Relaxed structures: TiNbMo2

A uniaxial stress strained TiNbMo2 along [100]. Positive strain is tensile. Indices refer to the conventional cell of the ordered crystal (Imm2). The atoms and the rest of the lattice relaxed, so that the only stress is the imposed one.

TiNbMo2 (Imm2), relaxed in r2SCAN (VASP):
{"group": "Imm2", "cell": {"a": 3.187, "b": 4.451, "c": 9.203}, "sites": [["Mo", "2a", 0, 0, 0.2406], ["Mo", "2b", 0, 0.5, 0.5068], ["Nb", "2a", 0, 0, 0.7585], ["Ti", "2b", 0, 0.5, 0.9941]]}

TiNbMo2 (Imm2), -1.6% uniaxial strain along [100], relaxed in r2SCAN (VASP):
{"group": "Imm2", "cell": {"a": 3.137, "b": 4.49, "c": 9.213}, "sites": [["Mo", "2a", 0, 0, 0.2412], ["Mo", "2b", 0, 0.5, 0.5066], ["Nb", "2a", 0, 0, 0.7583], ["Ti", "2b", 0, 0.5, 0.9939]]}

TiNbMo2 (Imm2), -1.6% uniaxial strain along [100], relaxed in PBEsol (VASP):
{"group": "Imm2", "cell": {"a": 3.106, "b": 4.458, "c": 9.119}, "sites": [["Mo", "2a", 0, 0, 0.2423], ["Mo", "2b", 0, 0.5, 0.5059], ["Nb", "2a", 0, 0, 0.7572], ["Ti", "2b", 0, 0.5, 0.9945]]}

TiNbMo2 (Imm2), -1.6% uniaxial strain along [100], relaxed in PBE (CP2K):
{"group": "Imm2", "cell": {"a": 3.142, "b": 4.503, "c": 9.233}, "sites": [["Mo", "2a", 0, 0, 0.2418], ["Mo", "2b", 0, 0.5, 0.5063], ["Nb", "2a", 0, 0, 0.7577], ["Ti", "2b", 0, 0.5, 0.9943]]}

TiNbMo2 (Imm2), -0.8% uniaxial strain along [100], relaxed in r2SCAN (VASP):
{"group": "Imm2", "cell": {"a": 3.162, "b": 4.47, "c": 9.208}, "sites": [["Mo", "2a", 0, 0, 0.2409], ["Mo", "2b", 0, 0.5, 0.5067], ["Nb", "2a", 0, 0, 0.7584], ["Ti", "2b", 0, 0.5, 0.994]]}

TiNbMo2 (Imm2), -0.8% uniaxial strain along [100], relaxed in PBEsol (VASP):
{"group": "Imm2", "cell": {"a": 3.131, "b": 4.44, "c": 9.109}, "sites": [["Mo", "2a", 0, 0, 0.2421], ["Mo", "2b", 0, 0.5, 0.506], ["Nb", "2a", 0, 0, 0.7574], ["Ti", "2b", 0, 0.5, 0.9946]]}

TiNbMo2 (Imm2), -0.8% uniaxial strain along [100], relaxed in PBE (CP2K):
{"group": "Imm2", "cell": {"a": 3.168, "b": 4.487, "c": 9.222}, "sites": [["Mo", "2a", 0, 0, 0.2416], ["Mo", "2b", 0, 0.5, 0.5063], ["Nb", "2a", 0, 0, 0.7578], ["Ti", "2b", 0, 0.5, 0.9943]]}

TiNbMo2 (Imm2), +0.8% uniaxial strain along [100], relaxed in r2SCAN (VASP):
{"group": "Imm2", "cell": {"a": 3.213, "b": 4.431, "c": 9.197}, "sites": [["Mo", "2a", 0, 0, 0.2405], ["Mo", "2b", 0, 0.5, 0.5067], ["Nb", "2a", 0, 0, 0.7586], ["Ti", "2b", 0, 0.5, 0.9942]]}

TiNbMo2 (Imm2), +0.8% uniaxial strain along [100], relaxed in PBEsol (VASP):
{"group": "Imm2", "cell": {"a": 3.181, "b": 4.405, "c": 9.088}, "sites": [["Mo", "2a", 0, 0, 0.2417], ["Mo", "2b", 0, 0.5, 0.506], ["Nb", "2a", 0, 0, 0.7576], ["Ti", "2b", 0, 0.5, 0.9947]]}

TiNbMo2 (Imm2), +0.8% uniaxial strain along [100], relaxed in PBE (CP2K):
{"group": "Imm2", "cell": {"a": 3.219, "b": 4.456, "c": 9.195}, "sites": [["Mo", "2a", 0, 0, 0.2412], ["Mo", "2b", 0, 0.5, 0.5063], ["Nb", "2a", 0, 0, 0.7581], ["Ti", "2b", 0, 0.5, 0.9945]]}

TiNbMo2 (Imm2), +1.6% uniaxial strain along [100], relaxed in r2SCAN (VASP):
{"group": "Imm2", "cell": {"a": 3.239, "b": 4.415, "c": 9.185}, "sites": [["Mo", "2a", 0, 0, 0.2404], ["Mo", "2b", 0, 0.5, 0.5067], ["Nb", "2a", 0, 0, 0.7587], ["Ti", "2b", 0, 0.5, 0.9943]]}

TiNbMo2 (Imm2), +1.6% uniaxial strain along [100], relaxed in PBEsol (VASP):
{"group": "Imm2", "cell": {"a": 3.207, "b": 4.391, "c": 9.072}, "sites": [["Mo", "2a", 0, 0, 0.2416], ["Mo", "2b", 0, 0.5, 0.5059], ["Nb", "2a", 0, 0, 0.7577], ["Ti", "2b", 0, 0.5, 0.9948]]}

TiNbMo2 (Imm2), +1.6% uniaxial strain along [100], relaxed in PBE (CP2K):
{"group": "Imm2", "cell": {"a": 3.244, "b": 4.442, "c": 9.179}, "sites": [["Mo", "2a", 0, 0, 0.2411], ["Mo", "2b", 0, 0.5, 0.5062], ["Nb", "2a", 0, 0, 0.7582], ["Ti", "2b", 0, 0.5, 0.9945]]}

TiNbMo2 (Imm2), +1.6% uniaxial strain along [100], other dimensions held, relaxed in r2SCAN (VASP):
{"group": "Imm2", "cell": {"a": 3.239, "b": 4.451, "c": 9.203}, "sites": [["Mo", "2a", 0, 0, 0.2402], ["Mo", "2b", 0, 0.5, 0.5069], ["Nb", "2a", 0, 0, 0.7588], ["Ti", "2b", 0, 0.5, 0.9941]]}

TiNbMo2 (Imm2), +1.6% uniaxial strain along [100], other dimensions held, relaxed in PBEsol (VASP):
{"group": "Imm2", "cell": {"a": 3.207, "b": 4.422, "c": 9.099}, "sites": [["Mo", "2a", 0, 0, 0.2414], ["Mo", "2b", 0, 0.5, 0.5061], ["Nb", "2a", 0, 0, 0.7579], ["Ti", "2b", 0, 0.5, 0.9946]]}

TiNbMo2 (Imm2), +1.6% uniaxial strain along [100], other dimensions held, relaxed in PBE (CP2K):
{"group": "Imm2", "cell": {"a": 3.244, "b": 4.471, "c": 9.209}, "sites": [["Mo", "2a", 0, 0, 0.2409], ["Mo", "2b", 0, 0.5, 0.5064], ["Nb", "2a", 0, 0, 0.7583], ["Ti", "2b", 0, 0.5, 0.9944]]}
